Relaxed structures: Ta2NbWRu2

Films of Ta2NbWRu2 with (100) faces were cut to different thicknesses. Each has the bulk's composition, and bare surfaces. Indices refer to the conventional cell of the ordered crystal (Cmmm). The in-plane lattice was held at the bulk's, and all atoms relaxed.

Ta2NbWRu2 (Cmmm), relaxed in PBEsol:
{"group": "Cmmm", "cell": {"a": 4.437, "b": 13.464, "c": 3.174}, "sites": [["Nb", "2c", 0, 0.5, 0.5], ["Ru", "4i", 0, 0.3296, 0], ["Ta", "4j", 0, 0.1651, 0.5], ["W", "2a", 0, 0, 0]]}

The (100) surface of Ta2NbWRu2 (Cmmm), 4.4 Å film, relaxed in r2SCAN:
12
Lattice="13.5551 0 0 0 3.185 0 0 0 15.2184" pbc="T T F"
W 6.777 0 6.501
Ta 4.479 1.593 6.5
Ta 9.076 1.593 6.5
Nb 0 1.593 6.644
Ru 2.261 0 6.71
Ru 11.294 0 6.71
Ru 4.516 0 8.508
Ru 9.038 0 8.508
Nb 6.777 1.593 8.574
W 0 0 8.718
Ta 2.299 1.593 8.718
Ta 11.256 1.593 8.718

The (100) surface of Ta2NbWRu2 (Cmmm), 4.4 Å film, relaxed in PBEsol:
12
Lattice="13.4639 0 0 0 3.1742 0 0 0 15.2184" pbc="T T F"
W 6.732 0 6.499
Ta 4.447 1.587 6.498
Ta 9.016 1.587 6.498
Ru 2.243 0 6.72
Ru 11.22 0 6.72
Nb 0 1.587 6.657
Ru 4.488 0 8.499
Ru 8.975 0 8.499
Nb 6.732 1.587 8.561
W 0 0 8.72
Ta 2.284 1.587 8.721
Ta 11.179 1.587 8.721

The (100) surface of Ta2NbWRu2 (Cmmm), 6.7 Å film, relaxed in r2SCAN:
18
Lattice="13.5551 0 0 0 3.185 0 0 0 17.4363" pbc="T T F"
W 6.777 0 6.533
Nb 0 1.593 6.493
Ta 4.519 1.593 6.473
Ta 9.035 1.593 6.473
Ru 2.302 0 6.666
Ru 11.253 0 6.666
W 0 0 8.718
Ru 4.525 0 8.718
Ru 9.03 0 8.718
Ta 2.277 1.593 8.718
Nb 6.777 1.593 8.718
Ta 11.278 1.593 8.718
Ru 2.302 0 10.77
Ru 11.253 0 10.77
W 6.777 0 10.903
Nb 0 1.593 10.944
Ta 4.519 1.593 10.963
Ta 9.035 1.593 10.963

The (100) surface of Ta2NbWRu2 (Cmmm), 6.7 Å film, relaxed in PBEsol:
18
Lattice="13.4639 0 0 0 3.1742 0 0 0 17.4363" pbc="T T F"
W 6.732 0 6.543
Nb 0 1.587 6.516
Ta 4.488 1.587 6.496
Ta 8.976 1.587 6.496
Ru 2.281 0 6.669
Ru 11.183 0 6.669
W 0 0 8.718
Ru 4.494 0 8.718
Ru 8.969 0 8.718
Ta 2.261 1.587 8.718
Nb 6.732 1.587 8.718
Ta 11.202 1.587 8.718
Ru 2.281 0 10.768
Ru 11.183 0 10.768
W 6.732 0 10.893
Nb 0 1.587 10.92
Ta 4.488 1.587 10.94
Ta 8.976 1.587 10.94

The (100) surface of Ta2NbWRu2 (Cmmm), 8.9 Å film, relaxed in r2SCAN:
24
Lattice="13.5551 0 0 0 3.185 0 0 0 19.6542" pbc="T T F"
Nb 0 1.593 6.445
W 6.777 0 6.523
Ta 4.508 1.593 6.452
Ta 9.047 1.593 6.452
Ru 2.256 0 6.663
Ru 11.299 0 6.663
W 0 0 8.726
Ru 4.486 0 8.68
Ru 9.068 0 8.68
Ta 2.248 1.593 8.687
Nb 6.777 1.593 8.667
Ta 11.307 1.593 8.687
W 6.777 0 10.929
Ru 2.291 0 10.974
Ru 11.264 0 10.974
Nb 0 1.593 10.987
Ta 4.529 1.593 10.967
Ta 9.025 1.593 10.967
Ru 4.521 0 12.991
Ru 9.034 0 12.991
W 0 0 13.131
Ta 2.269 1.593 13.202
Nb 6.777 1.593 13.209
Ta 11.286 1.593 13.202

The (100) surface of Ta2NbWRu2 (Cmmm), 8.9 Å film, relaxed in PBEsol:
24
Lattice="13.4639 0 0 0 3.1742 0 0 0 19.6542" pbc="T T F"
W 6.732 0 6.532
Nb 0 1.587 6.493
Ta 4.476 1.587 6.483
Ta 8.987 1.587 6.483
Ru 2.242 0 6.675
Ru 11.221 0 6.675
W 0 0 8.737
Ru 4.459 0 8.685
Ru 9.004 0 8.685
Ta 2.235 1.587 8.702
Nb 6.732 1.587 8.673
Ta 11.228 1.587 8.702
W 6.732 0 10.918
Ru 2.272 0 10.969
Ru 11.191 0 10.969
Nb 0 1.587 10.981
Ta 4.496 1.587 10.952
Ta 8.967 1.587 10.952
Ru 4.489 0 12.979
Ru 8.974 0 12.979
W 0 0 13.122
Ta 2.255 1.587 13.171
Nb 6.732 1.587 13.161
Ta 11.208 1.587 13.171
